Computed properties of CoNiC2 (Pm)

This crystal was derived from NiB (Cmcm) by replacing 50% of the Ni by Co in an ordered pattern, then replacing B by C.

How was it computed?
VASP relaxed the cell in PBEsol, with PBE PAW potentials (C, Co, Ni), a 520 eV cutoff, Gaussian smearing of 0.1 eV. That geometry also served for r2SCAN (VASP). A copy was also relaxed with the machine-learned potential PET-OMat-S.

Computing times, on virtual CPUs of a shared AMD EPYC server
Method | k-points | One run
PBEsol (VASP) | 13×14×14 | not given
r2SCAN (VASP) | 13×14×14 | not given
RPA@r2SCAN (VASP) | n/a | not given
PET-OMat-S | n/a | under 1 s on 1 CPU
PBEsol+DMFT (w2dynamics) | 16×12×12 | 13 min on 8 CPUs
One run is the wall time to compute the 4-atom cell from scratch, at fixed geometry with those k-points, plus any analysis of its bands, orbitals and charges, which differs between methods. The RPA's time for a cell covers about twenty starts of its program, on the primitive cell and several k-meshes, which count as one run. DMFT's k-points and times are for primitive cells, which can have fewer atoms, and one run covers its bands and all the iterations of its loop.

The cell's proportions changed by 49% as it relaxed. A machine-learned potential finds that this structure, once disturbed, distorts and gains at least 107 meV per atom. The properties listed below are for a state with no moment on Co or Ni. The formation energy's elemental references include diamond-cubic C. Optical values are for the mean permittivity over polarisations, from direct transitions, broadened by 0.1 eV or more, and lack excitons, local fields and phonons. They have a k-mesh of their own (24×26×26), which can leave them a few per cent off. Free electrons have Gaussian fillings of 0.2 eV here, and an assumed damping of 0.1 eV. In tests on known metals, the reflectance of orange or red light was typically 5 points off, but up to 30 in coloured ones such as copper and gold.

Where are the atoms?
{"space_group": "Pm (No. 6)", "abc_angstrom": [3.606, 2.521, 3.733], "angles": [90, 114.2, 90], "sites": [["C", "1b", 0.6014, 0.5, 0.11], ["C", "1a", 0.4173, 0, 0.8962], ["Ni", "1b", 0.813, 0.5, 0.6678], ["Co", "1a", 0.1682, 0, 0.3261]]}

What does the calculation predict?
Property | PBEsol | PET-OMat-S | r2SCAN
Formation energy (eV/atom) | 0.544 | 0.562 | n/a
Volume per atom (Å³) | 7.74 | 8.10 | n/a
Reflectance at 589 nm (%) | 57.9 | n/a | 57.1
Refractive index at 589 nm | 2.64 | n/a | 2.71

It has no band gap in PBEsol, and the states at the Fermi level are mainly Co d and Ni d. Dynamical mean-field theory (PBEsol+DMFT in w2dynamics; U = 7.3 eV and J = 0.88 eV on Co d; U = 8.5 eV and J = 0.93 eV on Ni d) describes the paramagnet at 600 K. Such results depend on U and J. The paramagnet is a Fermi liquid. It has a mass enhancement of 1.6 and no large unscreened d moment.

What is known of its stability?
At 0 K, PET-OMat-S finds it unstable, with imaginary vibration in a supercell of 64 atoms (down to 149i cm⁻¹). In PBEsol it is unstable against its elements. The RPA's numerical error is about 5 meV per atom in a crystal with a clear gap and 15 in one without, or at times three times that, so it doesn't resolve smaller differences. Its formation energies count from magnetic elements whose own energies can be 0.1 to 0.2 eV per atom off. In RPA@r2SCAN (VASP), at the PBEsol geometry and so with some strain energy, this crystal's formation energy from the elements is 0.671 eV/atom.